Relaxed structures: Mn3NiF8

In Mn3NiF8, every Ni atom was replaced by Cu, Zn or Pt. Each began in the structure of Mn3NiF8, and the atoms and the lattice relaxed within its symmetry.

Mn3PtF8 (P-42m), held on the lattice of Mn3NiF8, spin-polarized, relaxed in PBEsol (GPAW):
{"group": "P-42m", "cell": {"a": 5.141, "c": 5.194}, "sites": [["F", "4n", 0.2431, 0.2431, 0.2589], ["F", "4n", 0.2436, 0.2436, 0.7404], ["Mn", "1a", 0, 0, 0], ["Mn", "2f", 0, 0.5, 0.5], ["Pt", "1d", 0.5, 0.5, 0]]}
